Relaxed structures: Zn2SnSiN4

Films of Zn2SnSiN4 were cut with (010) or (110) faces. Each has the bulk's composition, and bare surfaces. Indices refer to the conventional cell of the ordered crystal (Pmn21). The in-plane lattice was held at the bulk's, and all atoms relaxed.

Zn2SnSiN4 (Pmn21), relaxed in r2SCAN+D3(BJ)-ATM:
{"group": "Pmn2_1", "cell": {"a": 6.334, "b": 5.609, "c": 5.244}, "sites": [["N", "2a", 0, 0.3769, 0.8932], ["N", "2a", 0, 0.6767, 0.333], ["N", "4b", 0.2246, 0.8227, 0.8876], ["Si", "2a", 0, 0.6734, 0.0009], ["Sn", "2a", 0, 0.3467, 0.4998], ["Zn", "4b", 0.2485, 0.1654, 0.9998]]}

The (010) surface of Zn2SnSiN4 (Pmn21), 11.2 Å film, relaxed in HSE06:
32
Lattice="5.2521 0 0 0 6.3414 0 0 0 22.3516" pbc="T T F"
N 2.024 1.737 6.559
N 2.024 4.604 6.559
Zn 0.116 1.624 6.728
Zn 0.116 4.717 6.728
Si 2.589 3.171 7.346
Sn 2.604 0 7.429
N 4.354 3.171 7.379
N 4.665 0 7.657
N 2.048 3.171 9.06
Si 0.006 0 9.343
N 1.739 0 9.326
Sn 5.245 3.171 9.272
N 4.651 1.422 10.172
Zn 2.6 1.589 10.219
Zn 2.6 4.752 10.219
N 4.651 4.92 10.172
Zn 5.226 1.582 12.133
Zn 5.226 4.76 12.133
N 2.025 1.749 12.179
N 2.025 4.593 12.179
Si 2.632 3.171 13.008
N 4.365 3.171 13.026
Sn 2.619 0 13.08
N 4.674 0 13.292
N 2.038 3.171 14.694
Sn 5.231 3.171 14.923
N 1.728 0 14.973
Si 5.216 0 15.006
Zn 2.742 1.547 15.624
Zn 2.742 4.795 15.624
N 4.65 1.434 15.793
N 4.65 4.908 15.793

The (010) surface of Zn2SnSiN4 (Pmn21), 11.2 Å film, relaxed in PBEsol:
32
Lattice="5.2543 0 0 0 6.3421 0 0 0 22.3516" pbc="T T F"
N 2.016 1.74 6.555
N 2.016 4.602 6.555
Zn 0.127 1.626 6.773
Zn 0.127 4.716 6.773
Sn 2.605 0 7.436
Si 2.587 3.171 7.355
N 4.357 3.171 7.38
N 4.674 0 7.667
N 2.064 3.171 9.082
Sn 5.25 3.171 9.294
Si 0.004 0 9.362
N 1.744 0 9.352
N 4.635 1.418 10.197
Zn 2.605 1.589 10.219
Zn 2.605 4.753 10.219
N 4.635 4.924 10.197
Zn 5.233 1.582 12.132
Zn 5.233 4.76 12.132
N 2.008 1.753 12.155
N 2.008 4.589 12.155
Si 2.631 3.171 12.99
N 4.371 3.171 12.999
Sn 2.623 0 13.057
N 4.691 0 13.269
N 2.046 3.171 14.685
Sn 5.232 3.171 14.915
N 1.73 0 14.972
Si 5.214 0 14.996
Zn 2.754 1.545 15.579
Zn 2.754 4.797 15.579
N 4.643 1.431 15.796
N 4.643 4.911 15.796

The (010) surface of Zn2SnSiN4 (Pmn21), 11.2 Å film, relaxed in r2SCAN:
32
Lattice="5.2574 0 0 0 6.3459 0 0 0 22.3516" pbc="T T F"
N 2.02 1.742 6.559
N 2.02 4.604 6.559
Zn 0.12 1.626 6.746
Zn 0.12 4.72 6.746
Si 2.592 3.173 7.347
Sn 2.608 0 7.429
N 4.356 3.173 7.379
N 4.675 0 7.665
N 2.06 3.173 9.067
N 1.74 0 9.339
Sn 5.252 3.173 9.285
Si 0.006 0 9.354
N 4.648 1.418 10.184
Zn 2.605 1.59 10.219
Zn 2.605 4.756 10.219
N 4.648 4.928 10.184
Zn 5.234 1.583 12.133
Zn 5.234 4.763 12.133
N 2.019 1.755 12.168
N 2.019 4.591 12.168
Si 2.635 3.173 12.998
N 4.369 3.173 13.013
Sn 2.623 0 13.067
N 4.689 0 13.284
N 2.046 3.173 14.687
Sn 5.236 3.173 14.923
N 1.728 0 14.973
Si 5.221 0 15.005
Zn 2.749 1.547 15.605
Zn 2.749 4.799 15.605
N 4.649 1.431 15.793
N 4.649 4.915 15.793

The (010) surface of Zn2SnSiN4 (Pmn21), 11.2 Å film, relaxed in r2SCAN+D3(BJ)-ATM:
32
Lattice="5.2456 0 0 0 6.3374 0 0 0 22.3516" pbc="T T F"
N 2.017 1.74 6.564
N 2.017 4.598 6.564
Zn 0.119 1.624 6.755
Zn 0.119 4.714 6.755
Sn 2.601 0 7.437
Si 2.586 3.169 7.354
N 4.348 3.169 7.388
N 4.665 0 7.673
N 2.055 3.169 9.073
N 1.737 0 9.345
Sn 5.24 3.169 9.293
Si 0.006 0 9.36
N 4.636 1.416 10.188
Zn 2.6 1.588 10.221
Zn 2.6 4.749 10.221
N 4.636 4.922 10.188
Zn 5.223 1.581 12.131
Zn 5.223 4.757 12.131
N 2.013 1.753 12.163
N 2.013 4.584 12.163
Si 2.628 3.169 12.992
N 4.36 3.169 13.006
Sn 2.617 0 13.059
N 4.678 0 13.279
N 2.042 3.169 14.679
Sn 5.224 3.169 14.915
N 1.725 0 14.963
Si 5.209 0 14.997
Zn 2.742 1.545 15.597
Zn 2.742 4.792 15.597
N 4.64 1.429 15.787
N 4.64 4.908 15.787

The (110) surface of Zn2SnSiN4 (Pmn21), 8.4 Å film, relaxed in HSE06:
32
Lattice="8.4866 0 0 0 5.2521 0 0 0 20.5914" pbc="T T F"
N 1.372 4.671 6.596
Sn 1.161 2.719 6.759
Zn 8.035 0.099 6.939
N 7.782 2.013 6.918
N 4.096 4.593 7.579
Zn 4.257 2.72 7.691
N 2.551 1.711 7.776
Si 2.56 5.194 7.804
Si 7.289 2.61 8.498
N 7.294 4.355 8.476
N 5.699 2.003 8.849
Zn 5.467 5.226 8.772
N 1.937 4.687 9.437
N 8.41 2.058 9.741
Zn 1.893 2.628 9.679
Sn 0.009 5.25 9.887
Sn 5.056 2.624 10.704
Zn 3.171 0.002 10.913
N 5.141 4.684 10.85
N 3.128 2.061 11.155
N 7.852 4.629 11.743
Zn 8.085 2.6 11.819
N 6.257 1.729 12.115
Si 6.262 5.236 12.093
Si 2.505 2.568 12.787
N 2.514 4.337 12.816
Zn 0.808 0.094 12.9
N 0.969 1.967 13.013
Zn 5.516 2.725 13.653
N 5.769 4.639 13.674
Sn 3.904 0.093 13.833
N 3.693 2.045 13.995

The (110) surface of Zn2SnSiN4 (Pmn21), 8.4 Å film, relaxed in PBEsol:
32
Lattice="8.4648 0 0 0 5.2543 0 0 0 20.5914" pbc="T T F"
N 1.377 4.691 6.607
Sn 1.183 2.714 6.721
N 7.768 2.004 6.909
Zn 8.037 0.109 6.98
N 4.116 4.593 7.575
Zn 4.246 2.733 7.73
N 2.562 1.717 7.81
Si 2.573 5.195 7.822
Si 7.284 2.608 8.495
N 7.268 4.359 8.477
N 5.69 1.981 8.832
Zn 5.46 5.228 8.788
N 1.961 4.674 9.456
Zn 1.886 2.632 9.655
N 8.398 2.07 9.761
Sn 0.02 5.251 9.901
Sn 5.032 2.624 10.69
N 5.119 4.697 10.831
Zn 3.165 0.005 10.937
N 3.091 2.047 11.135
Zn 8.057 2.601 11.804
N 7.826 4.608 11.759
N 6.248 1.732 12.115
Si 6.232 5.236 12.097
Si 2.479 2.568 12.77
N 2.49 4.344 12.782
Zn 0.806 0.106 12.862
N 0.936 1.966 13.017
Zn 5.479 2.737 13.612
N 5.749 4.631 13.683
Sn 3.869 0.087 13.87
N 3.675 2.064 13.985

The (110) surface of Zn2SnSiN4 (Pmn21), 8.4 Å film, relaxed in r2SCAN:
32
Lattice="8.4816 0 0 0 5.2574 0 0 0 20.5914" pbc="T T F"
N 1.372 4.684 6.613
Sn 1.184 2.709 6.703
N 7.787 2.009 6.916
Zn 8.036 0.102 6.963
N 4.106 4.594 7.579
Zn 4.257 2.726 7.71
N 2.557 1.714 7.795
Si 2.57 5.2 7.815
Si 7.296 2.614 8.494
N 7.286 4.359 8.479
N 5.706 1.994 8.835
Zn 5.468 5.234 8.775
N 1.954 4.688 9.447
Zn 1.888 2.636 9.663
N 8.409 2.069 9.751
Sn 0.016 0 9.898
Sn 5.046 2.629 10.693
N 5.135 4.698 10.841
Zn 3.174 0.007 10.928
N 3.108 2.06 11.144
Zn 8.075 2.605 11.816
N 7.838 4.623 11.756
N 6.257 1.73 12.112
Si 6.247 5.243 12.097
Si 2.492 2.571 12.777
N 2.505 4.343 12.797
Zn 0.805 0.097 12.881
N 0.956 1.966 13.012
Zn 5.508 2.731 13.629
N 5.756 4.637 13.676
Sn 3.878 0.081 13.888
N 3.69 2.056 13.978

The (110) surface of Zn2SnSiN4 (Pmn21), 8.4 Å film, relaxed in r2SCAN+D3(BJ)-ATM:
32
Lattice="8.4613 0 0 0 5.2456 0 0 0 20.5914" pbc="T T F"
N 1.366 4.677 6.616
Sn 1.18 2.703 6.707
N 7.762 2.006 6.918
Zn 8.009 0.101 6.967
N 4.1 4.586 7.575
Zn 4.249 2.72 7.712
N 2.55 1.712 7.803
Si 2.565 5.188 7.817
Si 7.277 2.608 8.498
N 7.267 4.349 8.484
N 5.69 1.988 8.84
Zn 5.453 5.221 8.782
N 1.952 4.675 9.447
Zn 1.886 2.628 9.662
N 8.39 2.065 9.751
Sn 0.018 5.245 9.899
Sn 5.032 2.622 10.693
N 5.121 4.687 10.84
Zn 3.164 0.005 10.929
N 3.098 2.052 11.144
Zn 8.058 2.598 11.809
N 7.821 4.61 11.752
N 6.244 1.727 12.107
Si 6.234 5.231 12.094
Si 2.485 2.566 12.774
N 2.5 4.335 12.789
Zn 0.801 0.097 12.88
N 0.95 1.963 13.016
Zn 5.502 2.724 13.625
N 5.749 4.629 13.674
Sn 3.87 0.08 13.884
N 3.684 2.055 13.975
